Relaxed structures: ScInAlN3

In ScInAlN3, every In atom was replaced by Ga or Y. Each began in the structure of ScInAlN3, and the atoms and the lattice relaxed within its symmetry.

ScYAlN3 (P3m1), held on the lattice of ScInAlN3, relaxed in PBEsol (VASP):
{"group": "P3m1", "cell": {"a": 3.122, "c": 7.612}, "sites": [["Al", "1a", 0, 0, 0.3268], ["N", "1a", 0, 0, 0.8479], ["N", "1b", "1/3", "2/3", 0.4689], ["N", "1c", "2/3", "1/3", 0.1817], ["Sc", "1b", "1/3", "2/3", 0.0164], ["Y", "1c", "2/3", "1/3", 0.6583]]}
